Relaxed structures: SrSnS2F

Films of SrSnS2F with (100) faces were cut to different thicknesses. Each has the bulk's composition, and bare surfaces. Indices refer to the conventional cell of the ordered crystal (P4/nmm). The in-plane lattice was held at the bulk's, and all atoms relaxed.

SrSnS2F (P4/nmm), relaxed in PBEsol:
{"group": "P4/nmm", "origin": 2, "cell": {"a": 3.888, "c": 13.786}, "sites": [["F", "2a", 0.25, 0.75, 0], ["S", "2c", 0.25, 0.25, 0.2002], ["S", "2c", 0.25, 0.25, 0.5985], ["Sn", "2c", 0.25, 0.25, 0.3752], ["Sr", "2c", 0.25, 0.25, 0.8929]]}

SrSnS2F (P4/nmm), relaxed in r2SCAN+SOC:
{"group": "P4/nmm", "origin": 2, "cell": {"a": 3.904, "c": 14.073}, "sites": [["F", "2a", 0.25, 0.75, 0], ["S", "2c", 0.25, 0.25, 0.1995], ["S", "2c", 0.25, 0.25, 0.6007], ["Sn", "2c", 0.25, 0.25, 0.3704], ["Sr", "2c", 0.25, 0.25, 0.8942]]}

The (100) surface of SrSnS2F (P4/nmm), 3.9 Å film, relaxed in r2SCAN:
10
Lattice="3.9051 0 0 0 14.0668 0 0 0 14.9439" pbc="T T F"
S 0 3.251 5.833
S 0 8.64 6.479
F 1.953 13.429 6.657
Sn 0 5.429 6.839
Sr 1.953 1.717 7.365
Sr 0 12.35 7.579
Sn 1.953 8.638 8.105
F 0 0.638 8.287
S 1.953 5.426 8.465
S 1.953 10.816 9.111

The (100) surface of SrSnS2F (P4/nmm), 3.9 Å film, relaxed in PBEsol:
10
Lattice="3.8877 0 0 0 13.7855 0 0 0 14.9439" pbc="T T F"
S 0 3.199 5.816
S 0 8.437 6.459
F 1.944 13.145 6.659
Sn 0 5.37 6.841
Sr 1.944 1.698 7.355
Sr 0 12.087 7.589
Sn 1.944 8.415 8.103
F 0 0.64 8.285
S 1.944 5.348 8.485
S 1.944 10.587 9.128

The (100) surface of SrSnS2F (P4/nmm), 3.9 Å film, relaxed in r2SCAN+SOC:
10
Lattice="3.9046 0 0 0 14.0682 0 0 0 14.9439" pbc="T T F"
S 0 3.247 5.825
S 0 8.649 6.486
F 1.952 13.429 6.659
Sn 0 5.423 6.833
Sr 1.952 1.717 7.363
Sr 0 12.351 7.581
Sn 1.952 8.645 8.111
F 0 0.639 8.285
S 1.952 5.419 8.457
S 1.952 10.822 9.119

The (100) surface of SrSnS2F (P4/nmm), 5.8 Å film, relaxed in r2SCAN:
15
Lattice="3.9051 0 0 0 14.0668 0 0 0 16.8878" pbc="T T F"
F 1.953 13.72 6.198
S 0 2.826 6.525
Sn 0 5.174 6.629
Sr 0 12.511 6.552
S 0 8.718 6.729
Sr 1.953 1.523 8.444
S 1.953 5.767 8.444
Sn 1.953 8.923 8.444
S 1.953 11.376 8.444
F 0 14.053 8.444
S 0 8.718 10.159
Sn 0 5.174 10.258
Sr 0 12.511 10.335
S 0 2.826 10.362
F 1.953 13.72 10.689

The (100) surface of SrSnS2F (P4/nmm), 5.8 Å film, relaxed in PBEsol:
15
Lattice="3.8877 0 0 0 13.7855 0 0 0 16.8878" pbc="T T F"
F 1.944 13.32 6.053
S 0 2.837 6.56
Sn 0 5.202 6.615
Sr 0 12.214 6.559
S 0 8.487 6.721
F 0 0.006 8.444
Sr 1.944 1.597 8.444
S 1.944 5.742 8.444
Sn 1.944 8.643 8.444
S 1.944 11.098 8.444
S 0 8.487 10.167
S 0 2.837 10.327
Sn 0 5.202 10.272
Sr 0 12.214 10.329
F 1.944 13.32 10.834

The (100) surface of SrSnS2F (P4/nmm), 5.8 Å film, relaxed in r2SCAN+SOC:
15
Lattice="3.9046 0 0 0 14.0682 0 0 0 16.8878" pbc="T T F"
F 1.952 13.723 6.201
S 0 2.824 6.524
Sn 0 5.171 6.628
Sr 0 12.513 6.552
S 0 8.723 6.73
Sr 1.952 1.522 8.444
S 1.952 5.765 8.444
Sn 1.952 8.927 8.444
S 1.952 11.379 8.444
F 0 14.053 8.444
S 0 8.723 10.158
Sn 0 5.171 10.26
Sr 0 12.513 10.335
S 0 2.824 10.363
F 1.952 13.723 10.687

The (100) surface of SrSnS2F (P4/nmm), 7.8 Å film, relaxed in r2SCAN:
20
Lattice="3.9051 0 0 0 14.0668 0 0 0 18.8317" pbc="T T F"
S 0 2.772 6.238
Sn 0 5.107 6.373
F 1.953 13.259 6.41
S 0 8.801 6.816
Sr 0 12.017 6.937
Sr 1.953 1.283 8.013
S 1.953 5.951 8.409
Sn 1.953 8.663 8.425
F 0 13.89 8.437
S 1.953 11.052 8.975
S 0 3.015 9.857
F 1.953 0.177 10.394
Sn 0 5.404 10.407
S 0 8.115 10.422
Sr 0 12.784 10.819
Sr 1.953 2.05 11.895
S 1.953 5.266 12.016
F 0 0.808 12.422
Sn 1.953 8.96 12.458
S 1.953 11.295 12.594

The (100) surface of SrSnS2F (P4/nmm), 7.8 Å film, relaxed in PBEsol:
20
Lattice="3.8877 0 0 0 13.7855 0 0 0 18.8317" pbc="T T F"
S 0 2.726 6.277
Sn 0 5.068 6.45
F 1.944 13.001 6.396
S 0 8.633 6.782
Sr 0 11.79 6.928
Sr 1.944 1.283 8.028
S 1.944 5.809 8.418
Sn 1.944 8.489 8.393
F 0 13.621 8.437
S 1.944 10.861 8.966
S 0 2.924 9.866
F 1.944 0.165 10.395
Sn 0 5.297 10.439
S 0 7.976 10.413
Sr 0 12.502 10.804
Sr 1.944 1.996 11.903
S 1.944 5.153 12.05
F 0 0.785 12.436
Sn 1.944 8.718 12.382
S 1.944 11.059 12.555

The (100) surface of SrSnS2F (P4/nmm), 7.8 Å film, relaxed in r2SCAN+SOC:
20
Lattice="3.9046 0 0 0 14.0682 0 0 0 18.8317" pbc="T T F"
S 0 2.771 6.236
Sn 0 5.105 6.374
F 1.952 13.26 6.411
S 0 8.802 6.818
Sr 0 12.017 6.938
Sr 1.952 1.283 8.013
S 1.952 5.952 8.41
Sn 1.952 8.664 8.427
F 0 13.892 8.438
S 1.952 11.053 8.976
S 0 3.015 9.856
F 1.952 0.176 10.394
Sn 0 5.404 10.405
S 0 8.117 10.422
Sr 0 12.785 10.819
Sr 1.952 2.051 11.894
S 1.952 5.266 12.014
F 0 0.808 12.421
Sn 1.952 8.963 12.458
S 1.952 11.297 12.596
